Computed properties of IrRhNi2 (I-4m2)

The starting structure is a calculated one from the Alexandria database (agm003162735).

How was it computed?
Structure relaxed by r2SCAN in our DFT code. Also run on that structure: the hybrid HSE06 (our DFT code) and the hybrid HISS+SOC (our DFT code). Relaxed separately: PBEsol (our DFT code).

Computing times, on virtual CPUs of a shared AMD EPYC server
Method | k-points | One run
r2SCAN (our DFT code) | 13×13×13 | 57 s on 1 CPU
r2SCAN (VASP) | 13×13×13 | not given
PBEsol (our DFT code) | 13×13×13 | 51 s on 1 CPU
MS1 (VASP) | 13×13×13 | not given
r2SCAN+rVV10 (our DFT code) | 13×13×13 | 38 s on 1 CPU
HSE06 (our DFT code) | 12×12×12 | 2.3 min on 8 CPUs
HISS+SOC (our DFT code) | 12×12×12 | 5.1 min on 16 CPUs
PBEsol+DMFT (w2dynamics) | 10×10×10 | not given
One run is the wall time to compute the 4-atom cell from scratch, at fixed geometry with those k-points, plus any analysis of its bands, orbitals and charges, which differs between methods. DMFT's k-points and times are for primitive cells, which can have fewer atoms, and one run covers its bands and all the iterations of its loop.

The properties listed below are for a state with no moment on Ni. The Fermi velocity is from interpolated bands, which at times puts it 10 to 20% too low. HSE06 tends to make a metal's bands too wide and its moments too large, so a GGA is often nearer to measurement. HISS+SOC tends to make a metal's bands too wide and its moments too large, so a GGA is often nearer to measurement. HISS is a doubly range-separated hybrid on PBE, with exact exchange only at middle range. The density of states is a broadened average over interpolated bands, and can be 20% or more from the value at the Fermi level itself.

Where are the atoms?
The crystal is tetragonal (I-4m2). Its primitive cell in fractional coordinates:
a, b, c = 4.528, 4.528, 4.528 Å; α, β, γ = 132.85°, 132.85°, 68.89°
Ni 0 0 0
Ni 0.25 0.75 0.5
Rh 0.5 0.5 0
Ir 0.75 0.25 0.5

What does the calculation predict?
Property | Method and value
Formation energy (eV/atom) | r2SCAN gives 0.012, PBEsol gives −0.011
Volume per atom (Å³) | r2SCAN gives 12.24, PBEsol gives 12.11
Bulk modulus (GPa) | PBEsol gives 291
Density of states at E_F (states/eV per atom) | r2SCAN gives 1.25, HSE06 gives 0.78, PBEsol gives 1.28, HISS+SOC gives 0.63
Shear modulus (GPa) | PBEsol gives 136
Debye temperature from elasticity (K) | PBEsol gives 449
Highest phonon at Γ (cm⁻¹) | PBEsol gives 262
Mean Fermi velocity (10⁵ m/s) | r2SCAN gives 3.1, HSE06 gives 4.2, PBEsol gives 3.0, HISS+SOC gives 4.3

It has no band gap in r2SCAN, and the states at the Fermi level are mainly Ni d, Ir d and Rh d. It has none in HSE06 or HISS+SOC either. The machine-learned potential SevenNet-0 disagrees on the shear modulus, giving 59 GPa. Dynamical mean-field theory (PBEsol+DMFT in w2dynamics; U = 8.5 eV and J = 0.93 eV on Ni d; U = 4.5 eV and J = 0.67 eV on Rh d) describes the paramagnet at 600 K. Such results depend on U and J. The paramagnet is a Fermi liquid. It has a mass enhancement of 1.4 and no large unscreened d moment.

What is known of its stability?
At 0 K, PBEsol finds no imaginary vibration at the zone centre.